Relaxed structures: NbMoB4

In NbMoB4, every Nb atom was replaced by Ti, V, Hf or Ta. Each began in the structure of NbMoB4, and the atoms and the lattice relaxed within its symmetry.

VMoB4 (Pmmm), held on the lattice of NbMoB4, relaxed in PBEsol (GPAW):
{"group": "Pmmm", "cell": {"a": 3.053, "b": 3.286, "c": 5.292}, "sites": [["B", "2r", 0, 0.5, 0.3303], ["B", "2t", 0.5, 0.5, 0.1637], ["Mo", "1d", 0.5, 0, 0.5], ["V", "1a", 0, 0, 0]]}
